Relaxed structures: MgZnO2

In MgZnO2, every Mg atom was replaced by Cu or Cd. Each began in the structure of MgZnO2, and the atoms and the lattice relaxed within its symmetry.

CuZnO2 (P3m1), relaxed in PBEsol (VASP):
{"group": "P3m1", "cell": {"a": 3.189, "c": 10.444}, "sites": [["Cu", "1a", 0, 0, 0.7522], ["Cu", "1c", "2/3", "1/3", 0.9986], ["O", "1a", 0, 0, 0.0569], ["O", "1a", 0, 0, 0.5626], ["O", "1c", "2/3", "1/3", 0.3109], ["O", "1c", "2/3", "1/3", 0.8113], ["Zn", "1a", 0, 0, 0.2463], ["Zn", "1c", "2/3", "1/3", 0.5007]]}

CdZnO2 (P3m1), held on the lattice of MgZnO2, relaxed in PBEsol (VASP):
{"group": "P3m1", "cell": {"a": 3.264, "c": 10.287}, "sites": [["Cd", "1a", 0, 0, 0.7299], ["Cd", "1c", "2/3", "1/3", 0.0113], ["O", "1a", 0, 0, 0.0907], ["O", "1a", 0, 0, 0.5255], ["O", "1c", "2/3", "1/3", 0.3077], ["O", "1c", "2/3", "1/3", 0.8109], ["Zn", "1a", 0, 0, 0.2718], ["Zn", "1c", "2/3", "1/3", 0.4916]]}
